Relaxed structures: Nb4AlC3

The amount of P in Nb4AlC3 was varied, by putting it in place of one C atom (site 1 of 2) in cells of 64 and 16 atoms. In each cell the atoms and the lattice relaxed.

P substituting for C (site 1 of 2) in Nb4AlC3 (P63/mmc), 4.17% P, relaxed in r2SCAN:
{"group": "P-3m1", "cell": {"a": 6.321, "c": 24.329}, "sites": [["Al", "2d", "1/3", "2/3", 0.748], ["Al", "6i", 0.1656, 0.3313, 0.2514], ["C", "1b", 0, 0, 0.5], ["C", "2d", "1/3", "2/3", 0.1145], ["C", "2d", "1/3", "2/3", 0.3923], ["C", "3e", 0, 0.5, 0], ["C", "3f", 0, 0.5, 0.5], ["C", "6i", 0.1668, 0.3335, 0.6077], ["C", "6i", 0.167, 0.334, 0.89], ["Nb", "2c", 0, 0, 0.1588], ["Nb", "2c", 0, 0, 0.344], ["Nb", "2d", "1/3", "2/3", 0.5549], ["Nb", "2d", "1/3", "2/3", 0.9439], ["Nb", "6i", 0.0001, 0.5001, 0.3439], ["Nb", "6i", 0.0021, 0.501, 0.8408], ["Nb", "6i", 0.1666, 0.3332, 0.4451], ["Nb", "6i", 0.1764, 0.3527, 0.0593], ["P", "1a", 0, 0, 0]]}

P substituting for C (site 1 of 2) in Nb4AlC3 (P63/mmc), 4.17% P, relaxed in PBEsol:
{"group": "P-3m1", "cell": {"a": 6.278, "c": 24.181}, "sites": [["Al", "2d", "1/3", "2/3", 0.748], ["Al", "6i", 0.1657, 0.3315, 0.2514], ["C", "1b", 0, 0, 0.5], ["C", "2d", "1/3", "2/3", 0.1143], ["C", "2d", "1/3", "2/3", 0.3923], ["C", "3e", 0, 0.5, 0], ["C", "3f", 0, 0.5, 0.5], ["C", "6i", 0.1668, 0.3335, 0.6077], ["C", "6i", 0.167, 0.334, 0.89], ["Nb", "2c", 0, 0, 0.1586], ["Nb", "2c", 0, 0, 0.3442], ["Nb", "2d", "1/3", "2/3", 0.5548], ["Nb", "2d", "1/3", "2/3", 0.9442], ["Nb", "6i", 0.0001, 0.5, 0.3441], ["Nb", "6i", 0.0024, 0.5012, 0.8409], ["Nb", "6i", 0.1666, 0.3333, 0.4452], ["Nb", "6i", 0.176, 0.352, 0.0593], ["P", "1a", 0, 0, 0]]}

P substituting for C (site 1 of 2) in Nb4AlC3 (P63/mmc), 4.17% P, relaxed in HSE06:
{"group": "P-3m1", "cell": {"a": 6.287, "c": 24.2}, "sites": [["Al", "2d", "1/3", "2/3", 0.748], ["Al", "6i", 0.1659, 0.3318, 0.2514], ["C", "1b", 0, 0, 0.5], ["C", "2d", "1/3", "2/3", 0.114], ["C", "2d", "1/3", "2/3", 0.3925], ["C", "3e", 0, 0.5, 0], ["C", "3f", 0, 0.5, 0.5], ["C", "6i", 0.1667, 0.3335, 0.6075], ["C", "6i", 0.1672, 0.3344, 0.8902], ["Nb", "2c", 0, 0, 0.1585], ["Nb", "2c", 0, 0, 0.3443], ["Nb", "2d", "1/3", "2/3", 0.5548], ["Nb", "2d", "1/3", "2/3", 0.9439], ["Nb", "6i", 0, 0.5, 0.3443], ["Nb", "6i", 0.0014, 0.5007, 0.8413], ["Nb", "6i", 0.1666, 0.3332, 0.4451], ["Nb", "6i", 0.176, 0.3521, 0.0594], ["P", "1a", 0, 0, 0]]}

P substituting for C (site 1 of 2) in Nb4AlC3 (P63/mmc), 4.17% P, relaxed in HISS:
{"group": "P-3m1", "cell": {"a": 6.268, "c": 24.163}, "sites": [["Al", "2d", "1/3", "2/3", 0.748], ["Al", "6i", 0.1661, 0.3322, 0.2513], ["C", "1b", 0, 0, 0.5], ["C", "2d", "1/3", "2/3", 0.1138], ["C", "2d", "1/3", "2/3", 0.3928], ["C", "3e", 0, 0.5, 0], ["C", "3f", 0, 0.5, 0.5], ["C", "6i", 0.1667, 0.3334, 0.6072], ["C", "6i", 0.1671, 0.3343, 0.8905], ["Nb", "2c", 0, 0, 0.1584], ["Nb", "2c", 0, 0, 0.3444], ["Nb", "2d", "1/3", "2/3", 0.5548], ["Nb", "2d", "1/3", "2/3", 0.9441], ["Nb", "6i", 0.0001, 0.5, 0.3445], ["Nb", "6i", 0.0013, 0.5006, 0.8415], ["Nb", "6i", 0.1666, 0.3332, 0.4452], ["Nb", "6i", 0.1762, 0.3524, 0.0593], ["P", "1a", 0, 0, 0]]}

P substituting for C (site 1 of 2) in Nb4AlC3 (P63/mmc), 16.7% P, relaxed in r2SCAN:
16
Lattice="3.1826 0 0 -1.5913 2.7562 0 0 0 24.8762" pbc="T T T"
P 0 0 0
Nb 0 1.837 1.821
C 1.591 0.919 3.022
Nb 0 0 4.181
Al 0 1.837 6.427
Nb 0 0 8.659
C 1.591 0.919 9.828
Nb 0 1.837 11.109
C 0 0 12.438
Nb 1.591 0.919 13.768
C 0 1.837 15.048
Nb 0 0 16.217
Al 1.591 0.919 18.449
Nb 0 0 20.695
C 0 1.837 21.854
Nb 1.591 0.919 23.055

P substituting for C (site 1 of 2) in Nb4AlC3 (P63/mmc), 16.7% P, relaxed in PBEsol:
16
Lattice="3.1562 0 0 -1.5781 2.7333 0 0 0 24.7867" pbc="T T T"
P 0 0 0
Nb 0 1.822 1.819
C 1.578 0.911 3.021
Nb 0 0 4.173
Al 0 1.822 6.411
Nb 0 0 8.638
C 1.578 0.911 9.798
Nb 0 1.822 11.074
C 0 0 12.393
Nb 1.578 0.911 13.713
C 0 1.822 14.989
Nb 0 0 16.149
Al 1.578 0.911 18.375
Nb 0 0 20.614
C 0 1.822 21.765
Nb 1.578 0.911 22.968

P substituting for C (site 1 of 2) in Nb4AlC3 (P63/mmc), 16.7% P, relaxed in HSE06:
16
Lattice="3.1647 0 0 -1.5824 2.7407 0 0 0 24.7541" pbc="T T T"
P 0 0 0
Nb 0 1.827 1.809
C 1.582 0.914 3.003
Nb 0 0 4.148
Al 0 1.827 6.396
Nb 0 0 8.626
C 1.582 0.914 9.786
Nb 0 1.827 11.055
C 0 0 12.377
Nb 1.582 0.914 13.699
C 0 1.827 14.968
Nb 0 0 16.128
Al 1.582 0.914 18.358
Nb 0 0 20.606
C 0 1.827 21.751
Nb 1.582 0.914 22.945

P substituting for C (site 1 of 2) in Nb4AlC3 (P63/mmc), 16.7% P, relaxed in HISS:
16
Lattice="3.1561 0 0 -1.5781 2.7333 0 0 0 24.703" pbc="T T T"
P 0 0 0
Nb 0 1.822 1.805
C 1.578 0.911 2.99
Nb 0 0 4.134
Al 0 1.822 6.382
Nb 0 0 8.611
C 1.578 0.911 9.771
Nb 0 1.822 11.033
C 0 0 12.352
Nb 1.578 0.911 13.67
C 0 1.822 14.932
Nb 0 0 16.092
Al 1.578 0.911 18.321
Nb 0 0 20.569
C 0 1.822 21.713
Nb 1.578 0.911 22.898
